Computed properties of Rh2Co3 (R-3m)

The starting structure is a calculated one from the Alexandria database (agm003193476).

How was it computed?
Structure relaxed by r2SCAN in our DFT code. Relaxed separately: PBEsol (our DFT code) and the machine-learned potential SevenNet-l3i5.

Computing times, on virtual CPUs of a shared AMD EPYC server
Method | k-points | One run
r2SCAN (our DFT code) | 15×15×15 | 2.7 min on 2 CPUs
r2SCAN (VASP) | 15×15×15 | not given
PBEsol (our DFT code) | 15×15×15 | 2.4 min on 1 CPU
r2SCAN (our DFT code, second run) | 15×15×15 | 1.7 min on 2 CPUs
SevenNet-l3i5 | n/a | under 1 s on 1 CPU
One run is the wall time to compute the 5-atom cell from scratch, at fixed geometry with those k-points, plus any analysis of its bands, orbitals and charges, which differs between methods.

r2SCAN tends to overstate a metal's moments. Bulk Rh2Co3 was computed with parallel spins. At its relaxed geometry under PBEsol, the lower of two antiparallel starts ends within 15 meV per magnetic atom, so the true order is left open. That test may not hold for r2SCAN, which finds much larger moments.

Where are the atoms?
The crystal is trigonal (R-3m). Its primitive cell in JSON:
{"lattice_angstrom": [[-1.3068, 2.2634, 0.0], [1.3068, 2.2634, 0.0], [-1.3068, -0.7545, -10.4229]], "species": ["Co", "Co", "Co", "Rh", "Rh"], "fractional": [[0.0, 0.0, 0.0], [0.1977, 0.6046, 0.4069], [0.8023, 0.3954, 0.5931], [0.4008, 0.1983, 0.7975], [0.5992, 0.8017, 0.2025]]}

What does the calculation predict?
Property | Method and value
Formation energy (eV/atom) | r2SCAN gives 0.033, PBEsol gives 0.093, SevenNet-l3i5 gives 0.077
Spin moment per atom (μB) | r2SCAN gives 1.47, PBEsol gives 1.20
Volume per atom (Å³) | r2SCAN gives 12.33, PBEsol gives 11.94, SevenNet-l3i5 gives 12.21
Bulk modulus (GPa) | PBEsol gives 239, SevenNet-l3i5 gives 219

It has no band gap in r2SCAN, and the states at the Fermi level are mainly Co d and Rh d.

What is known of its stability?
At 0 K, PBEsol finds no imaginary vibration at the zone centre, though SevenNet-l3i5 finds it unstable, with imaginary vibration in a supercell of 80 atoms (down to 75i cm⁻¹). In r2SCAN it is unstable against its elements.